Relaxed structures from a DFT study of Na on Al's site in MgAl2O4 (Fd-3m)

They can include metastable forms and reference structures, such as a clean host or a free molecule. Learned potentials proposed many of the starting structures, and made any amorphous part.

A periodic cell (Al23Mg12NaO48, charge -2), relaxed in r2SCAN:
84
Lattice="-8.0847 -4.0424 4.0424 -4.0424 4.0424 8.0847 -4.0424 8.0847 -4.0424" pbc="T T T"
Al -4 6.075 -2.007
Al -6.062 8.079 -2.007
O -5.948 6.177 -1.915
O -9.936 3.964 -0.14
O -4.174 6.214 -0.063
O -5.987 7.974 -0.1
Al -2.016 2.023 -0.002
Al -8.05 4.043 -0.033
Al -6.062 6.064 0
O -3.933 1.905 0.114
O -6.136 4.153 0.1
O -7.949 5.914 0.062
Mg -7.112 1.012 1.009
Mg -11.149 4.959 0.976
Mg -7.093 9.088 1.034
O -3.94 0.108 1.919
O -2.133 1.914 1.918
O -7.943 4.121 1.853
O -6.174 5.95 1.914
O -8.279 7.887 1.893
Al -10.097 0.046 2.027
O -10.149 1.983 1.977
Al -4.041 2.021 2.021
Al -6.061 4.048 2.007
Al -8.122 6.052 2.007
Al -10.11 8.039 2.015
O -5.948 2.128 2.124
O -4.141 3.935 2.123
O -10.058 6.103 2.066
O -8.159 -0.125 2.171
O -12.265 3.964 2.189
Mg -5.049 -1.012 3.07
Mg -9.059 3.126 3.066
Mg -5.075 7.082 3.052
O -8.279 5.922 3.846
O -10.232 7.887 3.845
O -8.195 -1.946 3.93
O -4.147 2.137 3.928
O -5.94 3.933 3.928
O -9.954 -0.125 3.965
Al -8.082 0 4.042
Al -6.064 2.019 4.044
Al -4.034 4.042 4.035
Al -10.118 6.052 4.004
Na -8.082 8.083 4.043
O -6.211 0.125 4.119
Al -12.158 4.042 4.075
O -7.97 1.947 4.155
O -10.272 4.122 4.182
O -12.063 5.913 4.176
O -5.933 8.283 4.239
O -7.886 10.248 4.238
Mg -11.116 1.012 5.013
Mg -7.085 5.061 5.04
Mg -11.09 9.088 5.032
O -8.006 0.125 5.914
O -3.927 4.152 5.942
O -6.171 1.914 5.954
O -12.025 4.153 5.989
O -10.211 5.95 5.95
Al -8.081 2.019 6.061
Al -10.118 4.048 6.064
Al -12.125 6.064 6.063
O -12.225 7.974 6.138
Al -14.132 8.079 6.063
O -10.001 2.128 6.177
O -8.196 3.933 6.185
O -14.039 6.177 6.176
O -5.952 6.171 6.173
O -7.885 8.282 6.191
Mg -9.054 -1.012 7.075
Mg -5.038 3.024 7.087
Mg -9.073 7.082 7.05
O -8.197 2.137 7.977
O -10.002 3.935 7.984
O -12.187 6.214 7.95
Al -10.104 2.021 8.084
Al -8.089 4.042 8.091
Al -14.132 6.075 8.123
O -10.206 0.108 8.185
O -12.011 1.905 8.192
O -6.183 4.152 8.198
O -10.207 1.914 9.992
Al -12.127 2.023 10.108

A periodic cell (Al23Mg12NaO48, atomic moments summing to 1.7 μB), relaxed in r2SCAN:
84
Lattice="-8.0847 -4.0424 4.0424 -4.0424 4.0424 8.0847 -4.0424 8.0847 -4.0424" pbc="T T T"
Al -3.996 6.105 -1.975
O -5.932 6.169 -1.915
O -9.953 3.961 -0.132
O -4.163 6.206 -0.062
O -5.977 7.967 -0.102
Al -2.02 2.022 0
Al -8.053 4.043 -0.029
Al -6.061 6.064 0
O -3.928 1.908 0.11
O -6.145 4.16 0.101
O -7.959 5.923 0.059
Mg -7.073 1.016 1.012
Mg -11.153 4.996 0.973
Mg -7.077 9.106 1.014
O -3.933 0.106 1.912
O -2.136 1.908 1.912
O -7.951 4.122 1.87
O -6.19 5.959 1.915
O -8.29 7.879 1.895
Al -2.027 -0.002 2.025
O -10.158 1.974 1.966
Al -4.04 2.021 2.021
Al -6.053 4.045 2.017
Al -8.126 6.019 1.972
Al -10.063 0.051 2.061
O -5.945 2.135 2.13
O -4.148 3.936 2.13
O -10.049 6.109 2.076
O -8.156 -0.11 2.157
O -12.257 3.961 2.173
Mg -5.053 -1.015 3.031
Mg -5.055 7.065 3.038
Mg -9.055 3.087 3.07
O -8.284 5.928 3.84
O -10.23 7.88 3.835
O -8.202 -1.926 3.923
O -4.153 2.135 3.932
O -5.948 3.933 3.933
O -9.968 -0.11 3.968
Al -8.083 -0.001 4.042
Al -6.061 2.021 4.042
Al -4.038 4.043 4.039
Al -10.152 6.02 3.998
Na -8.081 8.087 4.045
O -6.197 0.11 4.115
Al -12.154 4.043 4.071
O -7.963 1.924 4.162
O -10.254 4.122 4.174
O -12.066 5.923 4.166
O -5.933 8.29 4.25
O -7.881 10.243 4.244
Mg -11.11 9.106 5.048
Mg -11.114 1.015 5.052
Mg -7.064 5.05 5.061
O -8.01 0.11 5.927
O -3.931 4.152 5.95
O -10.209 5.959 5.934
Al -6.104 -0.052 6.021
O -6.167 1.886 5.958
O -12.023 4.16 5.98
Al -8.083 2.021 6.065
Al -10.108 4.045 6.072
Al -12.125 6.064 6.064
O -12.227 7.967 6.147
O -9.995 2.134 6.179
O -8.192 3.933 6.177
O -14.04 6.169 6.193
O -5.956 6.198 6.168
O -7.875 8.29 6.192
Mg -9.094 -1.015 7.072
Mg -5.058 3.034 7.067
Mg -9.087 7.065 7.069
O -8.193 2.135 7.973
O -9.995 3.937 7.977
O -12.186 6.205 7.962
Al -10.104 2.022 8.084
Al -8.085 4.043 8.087
Al -14.1 6.105 8.128
O -10.214 0.106 8.192
O -12.015 1.908 8.197
O -6.175 4.152 8.194
O -10.214 1.908 9.988
Al -10.1 -0.002 10.098
Al -12.125 2.022 10.105

A periodic cell (Al23Mg12NaO48, charge +2, atomic moments summing to 3.5 μB), relaxed in r2SCAN:
84
Lattice="-8.0847 -4.0424 4.0424 -4.0424 4.0424 8.0847 -4.0424 8.0847 -4.0424" pbc="T T T"
Al -3.988 6.127 -1.946
O -5.914 6.165 -1.915
O -9.963 3.967 -0.128
O -4.157 6.195 -0.056
O -5.968 7.968 -0.104
Al -2.021 2.023 0.001
Al -8.051 4.042 -0.032
Al -6.061 6.063 -0.001
O -3.925 1.912 0.108
O -6.155 4.159 0.103
O -7.966 5.93 0.056
Mg -7.051 1.012 1.016
Mg -11.158 5.022 0.967
Mg -7.06 9.119 1.004
O -3.93 0.106 1.906
O -2.137 1.908 1.908
O -7.955 4.118 1.88
Al -8.136 6 1.946
O -6.209 5.962 1.914
O -8.295 7.876 1.901
Al -2.033 0.003 2.022
O -10.163 1.97 1.962
Al -4.04 2.021 2.021
Al -6.047 4.04 2.02
O -8.155 -0.107 2.147
Al -10.041 0.055 2.083
O -5.943 2.135 2.135
O -4.15 3.936 2.137
O -10.046 6.115 2.079
O -12.253 3.967 2.162
Mg -5.056 -1.012 3.01
Mg -5.046 7.051 3.02
Mg -9.05 3.062 3.074
O -8.293 5.928 3.831
O -10.224 7.876 3.83
O -8.208 -1.908 3.917
O -4.155 2.132 3.934
O -5.95 3.933 3.931
O -9.978 -0.107 3.969
Al -8.082 0 4.042
Al -6.059 2.019 4.042
Al -4.038 4.043 4.039
Al -10.178 6 3.988
Na -8.084 8.086 4.042
O -6.186 0.107 4.115
Al -12.157 4.042 4.075
O -7.957 1.909 4.167
O -10.245 4.118 4.17
O -12.068 5.93 4.159
O -5.943 8.294 4.254
O -7.872 10.243 4.254
Mg -11.109 1.012 5.074
Mg -7.047 5.041 5.078
Mg -11.121 9.12 5.065
O -8.009 0.107 5.938
O -10.211 5.961 5.915
Al -6.124 -0.055 6.001
O -6.162 1.87 5.962
O -12.022 4.159 5.97
O -3.929 4.152 5.952
Al -8.083 2.019 6.066
Al -10.104 4.039 6.077
Al -12.125 6.064 6.063
O -9.99 2.134 6.182
O -8.193 3.933 6.175
O -14.04 6.164 6.21
O -5.959 6.215 6.165
O -12.228 7.968 6.156
O -7.87 8.293 6.182
Mg -5.076 3.046 7.049
Mg -9.114 -1.012 7.069
Mg -9.106 7.05 7.079
O -8.19 2.132 7.969
O -9.988 3.936 7.974
O -12.181 6.195 7.968
Al -10.103 2.021 8.084
Al -8.086 4.043 8.087
Al -14.071 6.126 8.137
O -10.219 0.106 8.195
O -12.017 1.912 8.2
O -6.173 4.152 8.196
O -10.217 1.908 9.987
Al -10.103 0.002 10.092
Al -12.124 2.024 10.104

A periodic cell (Al23Mg12NaO48, charge -1, atomic moments summing to 0.9 μB), relaxed in r2SCAN:
84
Lattice="-8.0847 -4.0424 4.0424 -4.0424 4.0424 8.0847 -4.0424 8.0847 -4.0424" pbc="T T T"
Al -3.998 6.09 -1.996
Al -6.066 8.081 -2.013
O -5.939 6.174 -1.915
O -9.944 3.961 -0.136
O -4.169 6.208 -0.064
O -5.982 7.971 -0.101
Al -2.019 2.021 -0.001
Al -8.053 4.042 -0.03
Al -6.062 6.064 0
O -3.932 1.906 0.112
O -6.141 4.156 0.1
O -7.954 5.92 0.064
Mg -7.093 1.013 1.011
Mg -11.152 4.975 0.973
Mg -7.086 9.097 1.027
O -3.937 0.107 1.915
O -2.134 1.911 1.916
O -7.946 4.124 1.861
O -6.184 5.954 1.915
O -8.284 7.886 1.901
Al -10.079 0.05 2.046
O -10.153 1.98 1.972
Al -4.04 2.021 2.021
Al -6.057 4.046 2.013
Al -8.125 6.037 1.996
Al -10.129 8.035 1.996
O -5.947 2.131 2.126
O -4.144 3.936 2.127
O -10.054 6.105 2.07
O -8.159 -0.118 2.164
O -12.261 3.961 2.181
Mg -5.067 7.072 3.045
Mg -5.051 -1.013 3.052
Mg -9.056 3.109 3.069
O -8.277 5.933 3.848
O -10.224 7.886 3.841
O -8.199 -1.935 3.926
O -4.149 2.136 3.93
O -5.944 3.934 3.932
O -9.961 -0.118 3.966
Al -8.083 0 4.042
Al -6.062 2.021 4.043
Al -4.036 4.042 4.038
Al -10.129 6.037 4
Na -8.083 8.085 4.042
O -6.204 0.118 4.118
Al -12.155 4.043 4.072
O -7.966 1.935 4.158
O -10.264 4.124 4.178
O -12.061 5.92 4.171
O -5.941 8.284 4.243
O -7.888 10.237 4.237
Mg -11.114 1.014 5.032
Mg -7.075 5.059 5.05
Mg -11.098 9.097 5.039
O -8.007 0.118 5.92
O -3.93 4.151 5.946
O -10.21 5.954 5.941
O -6.17 1.899 5.955
O -12.025 4.156 5.984
Al -8.082 2.021 6.063
Al -10.112 4.046 6.068
Al -12.125 6.064 6.063
O -12.225 7.971 6.143
Al -14.138 8.081 6.059
O -9.998 2.131 6.178
O -8.193 3.934 6.181
O -14.04 6.174 6.185
O -5.953 6.185 6.171
O -7.882 8.284 6.184
Mg -9.072 -1.013 7.074
Mg -5.048 3.026 7.077
Mg -9.08 7.072 7.057
O -8.195 2.136 7.976
O -9.998 3.936 7.981
O -12.189 6.208 7.955
Al -10.104 2.021 8.085
Al -8.087 4.042 8.089
Al -14.121 6.091 8.127
O -10.21 0.107 8.188
O -12.013 1.907 8.193
O -6.179 4.151 8.195
O -10.209 1.911 9.991
Al -12.126 2.021 10.106

A periodic cell (Al23Mg12NaO48, charge +1, atomic moments summing to 0.9 μB), relaxed in r2SCAN:
84
Lattice="-8.0847 -4.0424 4.0424 -4.0424 4.0424 8.0847 -4.0424 8.0847 -4.0424" pbc="T T T"
O -5.877 6.101 -1.959
Al -3.976 6.23 -2.05
Al -6.065 8.091 -2.01
O -4.13 6.109 -0.157
O -9.919 4.004 -0.13
O -5.97 7.9 -0.115
Al -1.994 2.017 0.038
Al -8.043 4.012 -0.042
O -7.926 5.873 0.011
Al -6.049 6.01 -0.04
O -3.907 1.944 0.108
O -6.121 4.098 0.069
Mg -7.024 1.037 1.026
Mg -11.163 4.987 0.963
Mg -7.07 9.076 0.967
O -8.289 7.833 1.798
O -3.922 0.12 1.922
O -2.128 1.923 1.937
O -7.939 4.11 1.864
O -6.185 5.931 1.888
Al -8.137 6.008 1.917
O -10.148 1.962 1.978
Al -4.024 2.041 2.039
Al -6.042 4.033 2.023
O -5.925 2.147 2.149
O -10.06 6.087 2.066
O -8.117 -0.088 2.164
Al -9.899 0.076 2.227
O -12.256 4.004 2.206
O -4.142 3.958 2.151
Mg -5.102 7.006 3.047
Mg -5.028 -1.011 3.055
Mg -9.036 3.095 3.09
O -8.312 5.97 3.814
O -10.328 7.833 3.837
Na -8.356 8.401 3.769
O -8.178 -1.894 3.948
O -4.141 2.155 3.945
O -9.962 -0.088 4.009
O -5.948 3.959 3.952
Al -10.209 6.008 3.988
Al -8.042 0.005 4.084
O -6.187 0.118 4.123
Al -6.041 2.033 4.064
Al -12.168 4.012 4.083
Al -4.029 4.056 4.056
O -7.948 1.927 4.179
O -10.262 4.109 4.186
O -12.114 5.873 4.2
O -7.883 10.393 4.242
O -6.447 8.131 4.523
Mg -11.1 1.037 5.102
Mg -7.047 5.109 5.078
Mg -11.159 9.076 5.056
O -7.602 8.131 5.678
O -8.003 0.118 5.939
O -10.237 5.931 5.94
Al -6.121 -0.087 6.004
O -6.146 1.877 5.98
O -12.057 4.098 6.005
O -3.908 4.171 5.956
Al -8.061 2.033 6.085
Al -10.103 4.033 6.084
Al -12.166 6.01 6.077
Al -14.136 8.091 6.061
O -9.977 2.147 6.201
O -8.174 3.959 6.178
O -14.085 6.101 6.249
O -5.897 6.193 6.229
O -12.241 7.9 6.156
Mg -9.079 7.006 7.024
Mg -9.071 -1.011 7.098
Mg -5.072 3.096 7.054
O -8.181 2.155 7.985
O -9.975 3.958 7.984
O -12.283 6.109 7.995
Al -10.087 2.041 8.102
Al -8.07 4.056 8.097
O -10.204 0.12 8.204
O -12.017 1.944 8.219
O -6.17 4.172 8.218
Al -14.175 6.23 8.15
O -10.189 1.923 9.998
Al -12.088 2.017 10.132

A periodic cell (Al51Mg26NaO104, charge -2), relaxed in r2SCAN:
182
Lattice="12.1271 4.0424 0 4.0424 0 12.1271 0 -12.1271 4.0424" pbc="T T T"
Al 6.057 2.014 0.004
Mg 9.073 1.018 1.02
O 4.167 0.056 1.847
O 1.916 -2.111 1.926
O 9.984 -2.132 1.912
O 12.236 0.137 1.928
Al 2.023 -4.028 2.03
Al 8.083 -2.021 2.021
Al 6.055 0.003 2.016
Al 12.123 2.032 2.035
O 3.938 -4.142 2.134
O 6.18 -1.914 2.135
O 7.972 -0.114 2.137
O 10.202 2.126 2.134
Mg 7.078 -5.047 3.045
Mg 3.038 -0.958 3.043
Mg 11.106 -0.998 3.014
O 6.185 -8.193 3.938
O 11.998 -5.96 3.903
O 3.934 -5.941 3.932
O 10.201 -4.153 3.9
O 2.131 -4.145 3.931
O 7.976 -1.913 3.933
O 6.174 -0.114 3.935
O 11.988 2.119 3.943
Al 8.085 -8.086 4.048
Al 2.013 -6.069 4.036
Al 10.103 -6.065 4.033
Al 4.041 -4.036 4.047
Al 12.11 -4.029 4.01
Al 6.061 -2.015 4.045
Al 8.074 0 4.048
Al 10.083 2.014 4.044
O 4.167 -10.28 4.096
O 1.851 -7.961 4.093
O 9.998 -7.98 4.148
O 8.201 -6.175 4.15
O 4.148 -2.121 4.149
O 12.222 -2.101 4.131
O 5.953 -3.922 4.151
O 1.842 0.056 4.171
O 9.986 0.104 4.151
O 8.185 1.901 4.157
Mg 0.963 -11.163 5.007
Mg 9.118 -3.022 5.039
Mg 5.038 1.029 5.043
Mg 5.038 -7.086 5.07
Mg 13.138 1.015 5.05
O 5.953 -10.224 5.945
O 3.838 -8.29 5.909
O 8.197 -7.975 5.948
O 1.905 -6.174 5.938
O 10.008 -6.171 5.945
O 4.153 -3.925 5.948
O 12.182 -3.918 5.884
O 5.954 -2.125 5.949
Al 3.992 -10.122 6.047
Al 2.005 -8.134 6.043
O 8.195 0.104 5.958
O 9.992 1.899 5.957
O 2.06 -10.067 6.102
Al 10.094 -8.085 6.069
Al 8.09 -6.054 6.07
O 7.994 -4.137 6.139
Al 6.074 -4.042 6.07
Al 4.043 -2.021 6.064
Al 12.135 -2.026 6.05
Al 10.106 0 6.064
O 11.991 -8.206 6.18
O 6.185 -5.944 6.171
O 2.131 -1.917 6.179
O 10.22 -1.899 6.17
O 3.932 -0.117 6.179
O 12.018 -0.104 6.169
Mg 7.055 -9.079 7.091
Mg 3.047 -5.071 7.084
Mg 11.159 -5.051 7.073
Mg 7.074 -1.015 7.077
O 3.836 -10.264 7.88
O 1.868 -8.291 7.877
Al 2.002 -10.123 8.037
O 10.185 -8.211 7.983
O 8.032 -5.894 7.958
O 6.242 -4.099 7.957
O 3.937 -1.921 7.978
O 12.028 -1.901 7.971
O 10.226 -0.103 7.976
Na 4.045 -8.087 8.083
Al 12.095 -8.101 8.108
Al 6.083 -6.047 8.132
Al 8.116 -4.026 8.062
Al 10.129 -2.014 8.083
Al 4.044 -0.006 8.081
Al 12.139 0 8.079
Al 14.152 2.016 8.083
O 12.18 -6.233 8.211
O 10.027 -3.917 8.186
O 8.224 -2.118 8.184
O 5.954 0.103 8.197
O 14.039 0.114 8.192
O 12.237 1.913 8.194
O 6.219 -7.879 8.293
O 4.249 -5.908 8.288
Mg 9.053 -7.076 9.096
Mg 5.048 -3.084 9.084
Mg 13.159 -3.048 9.079
Mg 9.106 0.998 9.113
O 12.217 -7.989 10.031
O 14.027 -6.183 9.999
O 8.221 -3.92 9.99
O 10.011 -2.126 9.993
O 4.147 0.099 9.993
O 12.241 0.114 9.991
O 14.032 1.915 9.993
Al 8.077 -10.101 10.12
Al 14.138 -8.085 10.1
Al 6.08 -8.035 10.127
O 6.025 -6.102 10.068
Al 12.122 -6.073 10.099
Al 4.093 -6.048 10.122
Al 10.118 -4.043 10.1
Al 8.089 -2.031 10.092
Al 6.062 -0.014 10.098
Al 14.157 -0.002 10.112
Al 12.129 2.022 10.106
O 6.18 -9.996 10.232
O 10.203 -5.956 10.225
O 12.015 -4.152 10.221
O 6.17 -1.931 10.202
O 14.26 -1.902 10.224
O 7.977 -0.137 10.199
O 10.228 2.132 10.215
O 8.029 -8.208 10.286
O 4.247 -7.88 10.259
O 3.918 -4.098 10.28
Mg 3.047 -9.083 11.099
Mg 11.094 -9.105 11.13
Mg 11.139 -1.018 11.107
Mg 15.156 3.021 11.112
Mg 7.122 -5.007 11.162
O 7.99 -10.025 12.038
O 14.259 -8.204 12.019
O 12.011 -5.952 12.02
O 10.214 -4.147 12.021
O 7.979 -1.931 11.997
O 6.17 -0.133 11.995
O 14.228 -0.095 12.032
O 12.018 2.133 12.014
Al 6.072 -10.101 12.134
O 6.234 -8.209 12.077
Al 10.109 -6.062 12.136
O 3.918 -5.89 12.073
Al 4.029 -4.02 12.149
Al 12.126 -4.041 12.121
Al 6.064 -2.021 12.128
Al 14.155 -2.014 12.124
Al 8.1 -0.023 12.105
O 4.151 -10.228 12.238
Al 8.102 -8.098 12.16
O 14.028 -3.934 12.232
O 12.236 -2.133 12.241
O 10.027 0.095 12.222
O 10.011 -7.974 12.27
O 8.214 -6.167 12.267
O 5.958 -3.91 12.259
O 4.149 -2.111 12.257
Mg 5.052 -7.075 13.102
Mg 13.134 -7.079 13.124
Mg 9.099 -3.021 13.143
O 5.955 -10.228 14.049
O 12.229 -3.934 14.034
Al 4.04 -10.108 14.134
O 8.211 -7.975 14.07
O 10.006 -6.167 14.054
Al 14.141 -4.047 14.127
O 3.916 -8.194 14.227
Al 10.114 -8.08 14.169
Al 8.087 -6.061 14.163
O 14.248 -5.96 14.243
O 6.172 -5.941 14.248
O 12.026 -8.193 14.262
Mg 7.075 -9.095 15.195

A periodic cell (Al23Mg12NaO48, charge -1, net moment 1 μB), relaxed in HSE06:
84
Lattice="-8.0847 -4.0424 4.0424 -4.0424 4.0424 8.0847 -4.0424 8.0847 -4.0424" pbc="T T T"
Al -3.998 6.108 -2.009
Al -6.067 8.084 -2.012
O -5.941 6.177 -1.916
O -9.938 3.969 -0.14
O -4.171 6.204 -0.071
O -5.983 7.97 -0.097
Al -2.02 2.022 -0.001
Al -8.054 4.042 -0.029
Al -6.061 6.064 0
O -3.931 1.907 0.113
O -6.14 4.157 0.097
O -7.952 5.923 0.071
Mg -7.09 1.016 1.011
Mg -11.155 4.974 0.97
Mg -7.084 9.103 1.022
O -3.937 0.107 1.914
O -2.137 1.912 1.915
O -7.943 4.116 1.855
O -6.182 5.95 1.915
O -8.297 7.881 1.89
O -10.153 1.986 1.972
Al -4.04 2.021 2.021
Al -6.056 4.043 2.012
Al -8.125 6.019 2.009
Al -10.065 0.06 2.06
O -5.944 2.13 2.127
O -4.143 3.936 2.128
O -10.055 6.099 2.07
O -8.159 -0.115 2.167
O -12.264 3.969 2.187
Mg -5.051 -1.016 3.05
Mg -5.063 7.067 3.044
Mg -9.053 3.111 3.072
O -8.278 5.926 3.847
O -10.234 7.882 3.827
O -8.202 -1.936 3.923
O -4.149 2.136 3.929
O -5.943 3.93 3.931
O -9.958 -0.115 3.967
Al -8.083 0 4.042
Al -6.061 2.021 4.043
Al -4.038 4.042 4.04
Al -10.116 6.02 4
Na -8.083 8.085 4.043
O -6.207 0.115 4.118
Al -12.154 4.042 4.071
O -7.963 1.936 4.162
O -10.269 4.116 4.182
O -12.054 5.923 4.173
O -7.887 10.243 4.237
O -5.931 8.288 4.257
Mg -11.114 1.016 5.034
Mg -7.081 5.056 5.044
Mg -11.102 9.102 5.04
O -8.007 0.115 5.917
O -3.929 4.155 5.945
O -10.21 5.95 5.943
Al -6.101 -0.06 6.025
O -6.169 1.893 5.956
O -12.028 4.157 5.985
Al -8.082 2.021 6.064
Al -10.113 4.043 6.068
Al -12.125 6.064 6.063
O -12.222 7.97 6.142
Al -14.137 8.084 6.058
O -9.998 2.13 6.181
O -8.194 3.93 6.182
O -14.041 6.177 6.184
O -5.954 6.192 6.171
O -7.868 8.288 6.194
Mg -9.075 -1.016 7.073
Mg -5.042 3.028 7.083
Mg -9.08 7.067 7.062
O -8.196 2.136 7.975
O -9.997 3.936 7.982
O -12.196 6.204 7.953
Al -10.104 2.021 8.084
Al -8.085 4.042 8.087
Al -14.134 6.109 8.127
O -10.211 0.107 8.188
O -12.012 1.907 8.194
O -6.18 4.155 8.196
O -10.21 1.912 9.988
Al -12.126 2.022 10.105

A periodic cell (Al23Mg12NaO48, charge -2), relaxed in HSE06:
84
Lattice="-8.0847 -4.0424 4.0424 -4.0424 4.0424 8.0847 -4.0424 8.0847 -4.0424" pbc="T T T"
Al -4.001 6.077 -2.005
Al -6.06 8.078 -2.007
O -5.95 6.177 -1.915
O -9.937 3.965 -0.14
O -4.176 6.217 -0.06
O -5.984 7.972 -0.101
Al -2.016 2.025 -0.003
Al -8.053 4.042 -0.03
Al -6.062 6.064 0
O -3.932 1.904 0.116
O -6.139 4.155 0.101
O -7.948 5.911 0.06
Mg -7.109 1.013 1.009
Mg -11.149 4.962 0.976
Mg -7.095 9.084 1.03
O -3.938 0.108 1.917
O -2.135 1.912 1.916
O -7.943 4.12 1.854
O -6.173 5.95 1.915
O -8.284 7.881 1.879
Al -10.097 0.049 2.029
O -10.15 1.983 1.976
Al -4.04 2.021 2.021
Al -6.063 4.049 2.006
Al -8.123 6.05 2.005
Al -10.111 8.036 2.014
O -5.945 2.131 2.126
O -4.143 3.934 2.125
O -10.058 6.101 2.066
O -8.159 -0.124 2.173
O -12.264 3.965 2.188
Mg -5.05 -1.013 3.068
Mg -9.059 3.123 3.066
Mg -5.071 7.086 3.055
O -8.285 5.905 3.84
O -10.247 7.881 3.84
O -8.198 -1.947 3.927
O -4.15 2.139 3.926
O -5.94 3.931 3.927
O -9.952 -0.124 3.966
Al -8.083 0 4.042
Al -6.065 2.018 4.045
Al -4.035 4.043 4.037
Al -10.12 6.05 4.002
Na -8.083 8.084 4.043
O -6.213 0.124 4.119
Al -12.155 4.043 4.072
O -7.968 1.946 4.157
O -10.271 4.12 4.182
O -12.065 5.911 4.178
O -5.918 8.289 4.245
O -7.88 10.264 4.245
Mg -11.116 1.013 5.016
Mg -7.087 5.058 5.038
Mg -11.094 9.084 5.03
O -8.006 0.124 5.911
O -3.925 4.154 5.942
O -6.17 1.913 5.954
O -12.024 4.155 5.986
O -10.21 5.951 5.951
Al -8.079 2.018 6.06
Al -10.118 4.049 6.062
Al -12.125 6.064 6.063
O -12.226 7.972 6.14
Al -14.132 8.078 6.064
O -9.999 2.131 6.179
O -8.197 3.931 6.185
O -14.04 6.177 6.175
O -5.952 6.171 6.172
O -7.881 8.289 6.206
Mg -9.057 -1.013 7.075
Mg -5.036 3.027 7.089
Mg -9.07 7.086 7.054
O -12.185 6.216 7.949
O -8.199 2.139 7.975
O -10 3.934 7.982
Al -10.104 2.021 8.085
Al -8.088 4.043 8.09
Al -14.13 6.078 8.124
O -10.208 0.109 8.187
O -12.009 1.904 8.193
O -6.183 4.154 8.199
O -10.209 1.912 9.99
Al -12.128 2.024 10.109

A periodic cell (Al23Mg12NaO48, charge -1, net moment 1 μB), relaxed in HSE06:
84
Lattice="-8.0847 -4.0424 4.0424 -4.0424 4.0424 8.0847 -4.0424 8.0847 -4.0424" pbc="T T T"
Al -4.005 6.082 -2.004
Al -6.059 8.076 -2.011
O -5.936 6.164 -1.926
O -9.944 3.997 -0.135
O -4.169 6.201 -0.068
O -5.976 7.961 -0.109
Al -2.015 2.013 0.01
Al -8.048 4.052 -0.03
Al -6.063 6.055 -0.014
O -3.923 1.907 0.118
O -6.142 4.135 0.093
O -7.944 5.911 0.056
Mg -7.07 1.024 1.017
Mg -11.16 5.003 0.98
Mg -7.089 9.083 1.016
O -7.946 4.113 1.845
O -3.929 0.109 1.915
O -2.124 1.91 1.919
O -6.182 5.933 1.9
O -8.27 7.884 1.891
O -10.143 1.967 1.959
Al -4.031 2.022 2.025
Al -6.062 4.035 2.009
Al -8.126 6.047 2.001
Al -10.109 8.037 2.017
O -8.2 -0.104 2.13
Al -10.102 0.055 2.142
O -5.937 2.131 2.128
O -4.142 3.939 2.129
O -10.051 6.106 2.07
O -12.254 3.953 2.172
Mg -5.016 6.998 2.974
Mg -5.041 -1.009 3.066
Mg -9.057 3.123 3.068
O -8.271 5.919 3.845
O -10.252 7.88 3.847
O -8.199 -1.92 3.909
O -4.143 2.138 3.927
O -5.938 3.932 3.93
O -9.951 -0.115 3.991
Al -6.059 2.021 4.047
Al -4.036 4.034 4.04
Al -10.121 6.049 4.004
Na -8.124 8.082 4.037
Al -8.074 0.01 4.055
O -6.215 0.124 4.108
Al -12.152 4.039 4.061
O -7.968 1.943 4.156
O -10.271 4.122 4.183
O -12.072 5.904 4.176
O -5.888 8.283 4.237
O -7.87 10.227 4.233
Mg -11.113 1.019 5.043
Mg -7.083 5.048 5.046
Mg -11.109 9.076 5.036
O -8.002 0.126 5.915
O -3.931 4.158 5.946
O -6.168 1.905 5.952
O -12.027 4.151 5.987
O -10.22 5.949 5.956
Al -8.077 2.02 6.066
Al -10.108 4.051 6.066
Al -12.137 6.054 6.053
O -10.001 2.136 6.187
O -8.193 3.931 6.188
O -14.057 6.182 6.196
O -5.962 6.196 6.175
O -12.234 7.954 6.157
O -7.863 8.279 6.171
Mg -9.063 7.074 7.047
Mg -9.055 -1.007 7.079
Mg -5.038 3.018 7.081
O -8.196 2.138 7.981
O -9.995 3.938 7.984
O -12.238 6.171 7.964
Al -10.096 2.027 8.089
Al -8.081 4.041 8.091
Al -14.148 6.194 8.127
O -10.208 0.113 8.191
O -12.012 1.905 8.196
O -6.171 4.152 8.196
O -10.213 1.925 9.991
Al -10.097 0.01 10.095
Al -12.133 2.021 10.101
